Tetragonal CaYPd2 from first principles

This crystal was derived from CaYPt2 (P4/mmm) by replacing Pt by Pd.

Method
Our DFT code relaxed the cell in r2SCAN, with our DFT code's soft PAW datasets, plane waves to 500 eV, Gaussian smearing of 0.1 eV. That geometry also served for RPA@r2SCAN (VASP). A copy was also relaxed with the hybrid HSE06 (our DFT code) and PBEsol (our DFT code).

Computing times, on virtual CPUs of a shared Intel Xeon server
Method | k-points | One run
r2SCAN (our DFT code) | 11×11×6 | 95 s on 1 CPU
PBEsol (our DFT code) | 11×11×6 | 81 s on 1 CPU
r2SCAN+rVV10 (our DFT code) | 11×11×6 | 1.7 min on 2 CPUs
HSE06 (our DFT code) | 9×9×5 | 2.3 min on 4 CPUs
RPA@r2SCAN (VASP) | n/a | not given
One run is the wall time to compute the 4-atom cell from scratch, at fixed geometry with those k-points, plus any analysis of its bands, orbitals and charges, which differs between methods. The RPA's time for a cell covers about twenty starts of its program, on the primitive cell and several k-meshes, which count as one run.

The RPA's numerical error is about 5 meV per atom in a crystal with a clear gap and 15 in one without, or at times three times that, so it doesn't resolve smaller differences. The Fermi velocity is from interpolated bands, which at times puts it 10 to 20% too low. HSE06 tends to make a metal's bands too wide and its moments too large, so a GGA is often nearer to measurement. The density of states is a broadened average over interpolated bands, and can be 20% or more from the value at the Fermi level itself.

Structure
The crystal is tetragonal (P4/mmm). Its primitive cell in extended XYZ format, in Å:
4
Lattice="0 3.5119 0 0 0 3.5119 7.0374 0 0" pbc="T T T"
Ca 0 0 0
Y 3.519 0 0
Pd 1.909 1.756 1.756
Pd 5.128 1.756 1.756

Properties
Property | r2SCAN | HSE06 | PBEsol | RPA@r2SCAN
Formation energy (eV/atom) | −0.822 | −0.918 | −0.774 | −0.780
Volume per atom (Å³) | 21.70 | 22.19 | 21.05 | n/a
Bulk modulus (GPa) | n/a | 61 | 70 | n/a
Density of states at E_F (states/eV per atom) | 0.47 | 0.46 | 0.48 | n/a
Shear modulus (GPa) | n/a | 27 | 31 | n/a
Debye temperature from elasticity (K) | n/a | 243 | 258 | n/a
Highest phonon at Γ (cm⁻¹) | 212 | 203 | 216 | n/a
Mean Fermi velocity (10⁵ m/s) | 6.2 | 5.9 | 6.0 | n/a

It has no band gap in r2SCAN. It has none in HSE06 either.

Stability
At 0 K, r2SCAN finds no imaginary vibration at the zone centre.